Relaxed structures: HfZr5Ru4

The amount of Pt in HfZr5Ru4 was varied, by putting it in place of one Ru atom (site 1 of 2) in cells of 20 and 10 atoms. In each cell the atoms and the lattice relaxed.

HfZr5Ru4 (P4/mmm), relaxed in PBEsol (our DFT code):
{"group": "P4/mmm", "cell": {"a": 3.233, "c": 17.034}, "sites": [["Hf", "1a", 0, 0, 0], ["Ru", "2g", 0, 0, 0.2155], ["Ru", "2g", 0, 0, 0.4049], ["Zr", "1d", 0.5, 0.5, 0.5], ["Zr", "2h", 0.5, 0.5, 0.1205], ["Zr", "2h", 0.5, 0.5, 0.3098]]}

HfZr5Ru4 (P4/mmm), relaxed in TPSS (VASP):
{"group": "P4/mmm", "cell": {"a": 3.255, "c": 17.157}, "sites": [["Hf", "1a", 0, 0, 0], ["Ru", "2g", 0, 0, 0.2157], ["Ru", "2g", 0, 0, 0.405], ["Zr", "1d", 0.5, 0.5, 0.5], ["Zr", "2h", 0.5, 0.5, 0.1205], ["Zr", "2h", 0.5, 0.5, 0.3098]]}

Pt substituting for Ru (site 1 of 2) in HfZr5Ru4 (P4/mmm), 12.5% Pt, relaxed in r2SCAN (our DFT code):
20
Lattice="-3.2724 3.2724 0 -3.2724 -3.2724 0 3.2724 0 17.2459" pbc="T T T"
Hf -3.272 0 0.004
Zr -1.636 -1.636 2.057
Zr -1.636 1.636 2.057
Ru -3.272 0 3.767
Pt 0 0 3.752
Zr -1.636 -1.636 5.373
Zr -1.636 1.636 5.373
Ru -3.272 0 6.998
Ru 0 0 6.993
Zr -1.636 -1.636 8.638
Zr -1.636 1.636 8.638
Ru -3.272 0 10.253
Ru 0 0 10.252
Zr -1.636 -1.636 11.9
Zr -1.636 1.636 11.9
Ru -3.272 0 13.503
Ru 0 0 13.498
Zr -1.636 -1.636 15.144
Zr -1.636 1.636 15.144
Hf -3.272 0 17.217

Pt substituting for Ru (site 1 of 2) in HfZr5Ru4 (P4/mmm), 12.5% Pt, relaxed in PBEsol (our DFT code):
20
Lattice="-3.2459 3.2459 0 -3.2459 -3.2459 0 3.2459 0 17.0264" pbc="T T T"
Hf -3.246 0 -0.001
Zr -1.623 -1.623 2.015
Zr -1.623 1.623 2.015
Ru -3.246 0 3.695
Pt 0 0 3.667
Zr -1.623 -1.623 5.296
Zr -1.623 1.623 5.296
Ru -3.246 0 6.902
Ru 0 0 6.897
Zr -1.623 -1.623 8.527
Zr -1.623 1.623 8.527
Ru -3.246 0 10.134
Ru 0 0 10.132
Zr -1.623 -1.623 11.757
Zr -1.623 1.623 11.757
Ru -3.246 0 13.356
Ru 0 0 13.354
Zr -1.623 -1.623 14.971
Zr -1.623 1.623 14.971
Hf -3.246 0 16.998

Pt substituting for Ru (site 1 of 2) in HfZr5Ru4 (P4/mmm), 25% Pt, relaxed in r2SCAN (our DFT code):
10
Lattice="3.2774 0 0 0 3.2774 0 0 0 17.3253" pbc="T T T"
Zr 1.639 1.639 2.039
Pt 0 0 3.808
Zr 1.639 1.639 5.439
Ru 0 0 7.039
Zr 1.639 1.639 8.697
Ru 0 0 10.301
Zr 1.639 1.639 11.948
Ru 0 0 13.554
Zr 1.639 1.639 15.18
Hf 0 0 17.284

Pt substituting for Ru (site 1 of 2) in HfZr5Ru4 (P4/mmm), 25% Pt, relaxed in PBEsol (our DFT code):
10
Lattice="3.2515 0 0 0 3.2515 0 0 0 17.0975" pbc="T T T"
Zr 1.626 1.626 1.993
Pt 0 0 3.718
Zr 1.626 1.626 5.359
Ru 0 0 6.94
Zr 1.626 1.626 8.582
Ru 0 0 10.179
Zr 1.626 1.626 11.801
Ru 0 0 13.404
Zr 1.626 1.626 15.005
Hf 0 0 17.056

Pt substituting for Ru (site 1 of 2) in HfZr5Ru4 (P4/mmm), 25% Pt, relaxed in TPSS (VASP):
10
Lattice="3.2724 0 0 0 3.2724 0 0 0 17.2237" pbc="T T T"
Zr 1.636 1.636 2.006
Pt 0 0 3.75
Zr 1.636 1.636 5.398
Ru 0 0 6.994
Zr 1.636 1.636 8.645
Ru 0 0 10.253
Zr 1.636 1.636 11.888
Ru 0 0 13.499
Zr 1.636 1.636 15.116
Hf 0 0 17.183
